Relaxed structures: MgGeO3

In MgGeO3, one Mg atom in 6 was replaced by Mn or Ag. All runs used one cell of 30 atoms, in which the atoms and the lattice relaxed.

Mn substituting for Mg in MgGeO3 (Cmcm), 1 in 6, spin-polarized, relaxed in r2SCAN (VASP):
{"group": "Amm2", "cell": {"a": 6.95, "b": 8.459, "c": 9.387}, "sites": [["Ge", "4c", 0.2508, 0, 0.3325], ["Ge", "8f", 0.2509, 0.1664, 0.8338], ["Mg", "2b", 0.5, 0, 0.073], ["Mg", "4d", 0, 0.1665, 0.0939], ["Mg", "4e", 0.5, 0.1671, 0.5724], ["Mn", "2a", 0, 0, 0.589], ["O", "2a", 0, 0, 0.2503], ["O", "2b", 0.5, 0, 0.4165], ["O", "4c", 0.1901, 0, 0.9647], ["O", "4c", 0.3114, 0, 0.7034], ["O", "4d", 0, 0.1697, 0.7533], ["O", "4e", 0.5, 0.1661, 0.9169], ["O", "8f", 0.1931, 0.1679, 0.4635], ["O", "8f", 0.3102, 0.1668, 0.2019]]}

Mn substituting for Mg in MgGeO3 (Cmcm), 1 in 6, spin-polarized, relaxed in PBEsol (VASP):
{"group": "Amm2", "cell": {"a": 6.957, "b": 8.482, "c": 9.408}, "sites": [["Ge", "4c", 0.2502, 0, 0.3329], ["Ge", "8f", 0.251, 0.1663, 0.8337], ["Mg", "2b", 0.5, 0, 0.0732], ["Mg", "4d", 0, 0.167, 0.0939], ["Mg", "4e", 0.5, 0.167, 0.5722], ["Mn", "2a", 0, 0, 0.5901], ["O", "2a", 0, 0, 0.25], ["O", "2b", 0.5, 0, 0.4165], ["O", "4c", 0.1907, 0, 0.9652], ["O", "4c", 0.3108, 0, 0.7025], ["O", "4d", 0, 0.1686, 0.7526], ["O", "4e", 0.5, 0.166, 0.917], ["O", "8f", 0.1932, 0.1677, 0.4644], ["O", "8f", 0.3094, 0.1669, 0.2014]]}

Ag substituting for Mg in MgGeO3 (Cmcm), 1 in 6, spin-polarized, relaxed in r2SCAN (VASP):
{"group": "Amm2", "cell": {"a": 7.025, "b": 8.459, "c": 9.456}, "sites": [["Ag", "2a", 0, 0, 0.5929], ["Ge", "4c", 0.2501, 0, 0.3319], ["Ge", "8f", 0.2556, 0.1655, 0.8342], ["Mg", "2b", 0.5, 0, 0.0753], ["Mg", "4d", 0, 0.1672, 0.0921], ["Mg", "4e", 0.5, 0.1668, 0.5716], ["O", "2a", 0, 0, 0.249], ["O", "2b", 0.5, 0, 0.4158], ["O", "4c", 0.1899, 0, 0.9636], ["O", "4c", 0.3188, 0, 0.7079], ["O", "4d", 0, 0.1726, 0.7561], ["O", "4e", 0.5, 0.1654, 0.9192], ["O", "8f", 0.1963, 0.1705, 0.4596], ["O", "8f", 0.3108, 0.1675, 0.2018]]}

Ag substituting for Mg in MgGeO3 (Cmcm), 1 in 6, spin-polarized, relaxed in PBEsol (VASP):
{"group": "Amm2", "cell": {"a": 7.031, "b": 8.481, "c": 9.478}, "sites": [["Ag", "2a", 0, 0, 0.5928], ["Ge", "4c", 0.2497, 0, 0.3323], ["Ge", "8f", 0.2555, 0.1653, 0.834], ["Mg", "2b", 0.5, 0, 0.0752], ["Mg", "4d", 0, 0.1678, 0.0922], ["Mg", "4e", 0.5, 0.1668, 0.5713], ["O", "2a", 0, 0, 0.2489], ["O", "2b", 0.5, 0, 0.4158], ["O", "4c", 0.1906, 0, 0.9642], ["O", "4c", 0.3184, 0, 0.707], ["O", "4d", 0, 0.1723, 0.7558], ["O", "4e", 0.5, 0.1655, 0.9192], ["O", "8f", 0.1967, 0.1704, 0.4605], ["O", "8f", 0.31, 0.1676, 0.2012]]}
